Trigonal Sc2GaAl2N5 from first principles

Sc2GaAl2N5 was built from Sc2InAl2N5 (R-3m; itself made from ScN by substitution) by replacing In by Ga.

The geometry is from PBEsol (VASP, 520 eV cutoff) under symmetry constraints. Single-point runs followed with r2SCAN (VASP). Values from the machine-learned potential PET-MAD-S 1.6+D3(BJ) follow a separate relaxation.

Computing times, on virtual CPUs of a shared server
Method | k-points | One run
PBEsol (VASP) | 10×10×10 | 4.2 min on 1 CPU
r2SCAN (VASP) | 10×10×10 | 11 min on 2 CPUs
PET-MAD-S 1.6+D3(BJ) | n/a | under 1 s on 1 CPU
One run is the wall time to compute the 10-atom cell from scratch, at fixed geometry with those k-points, plus any analysis of its bands, orbitals and charges, which differs between methods.

The crystal is trigonal (R-3m). Its primitive cell in extended XYZ format, in Å:
10
Lattice="1.5089 2.6135 0 -1.5089 2.6135 0 0 -1.7423 12.2901" pbc="T T T"
N 0 0 11.056
N 0 3.485 8.791
N 0 1.742 6.145
N 0 0 3.499
N 0 3.485 1.234
Al 0 1.742 9.914
Al 0 1.742 2.376
Sc 0 0 7.467
Sc 0 3.485 4.823
Ga 0 0 0

Sc has 6 N at 2.19 Å; Al has 6 N at 2.07 to 2.08 Å; Ga has 6 N at 2.14 Å.

Property | Method and value
Band gap (eV) | PBEsol gives 0.57, r2SCAN gives 1.05
Formation energy (eV/atom) | PBEsol gives −1.369, PET-MAD-S 1.6+D3(BJ) gives −1.552
Volume per atom (Å³) | PBEsol gives 9.69, PET-MAD-S 1.6+D3(BJ) gives 9.54
Mean static permittivity | PBEsol gives 38.8
Bulk modulus (GPa) | PBEsol gives 231, PET-MAD-S 1.6+D3(BJ) gives 239
Harmonic-mean electron mass (m_e) | PBEsol gives 0.373, r2SCAN gives 0.429
Harmonic-mean hole mass (m_e) | PBEsol gives 0.57, r2SCAN gives 0.61
Mean electronic permittivity | PBEsol gives 8.58

In PBEsol the gap is indirect; the valence edge is mainly N p; the conduction edge is mainly Sc d.

At 0 K, PBEsol finds no imaginary vibration at the zone centre.